Relaxed structures: CsVBr3

In CsVBr3, the spins of the V atoms were started parallel, alternating in sign from one plane of V to the next, or absent. The atoms, the lattice and the sizes of the moments relaxed in each state.

CsVBr3 (P63/mmc), spins ferromagnetic, relaxed in PBEsol (Quantum ESPRESSO):
{"group": "P6_3/mmc", "cell": {"a": 7.445, "c": 6.384}, "sites": [["Br", "6h", 0.1592, 0.3183, 0.25], ["Cs", "2d", "1/3", "2/3", 0.75], ["V", "2a", 0, 0, 0]]}

CsVBr3 (started in P63/mmc), spins alternating (0001) planes, relaxed in PBEsol (Quantum ESPRESSO):
{"group": "P-3m1", "cell": {"a": 7.518, "c": 6.08}, "sites": [["Br", "6i", 0.1604, 0.3209, 0.75], ["Cs", "2d", "1/3", "2/3", 0.2499], ["V", "1a", 0, 0, 0], ["V", "1b", 0, 0, 0.5]]}

CsVBr3 (P63/mmc), no spin, relaxed in PBEsol (Quantum ESPRESSO):
{"group": "P6_3/mmc", "cell": {"a": 7.797, "c": 5.418}, "sites": [["Br", "6h", 0.1615, 0.3229, 0.25], ["Cs", "2d", "1/3", "2/3", 0.75], ["V", "2a", 0, 0, 0]]}
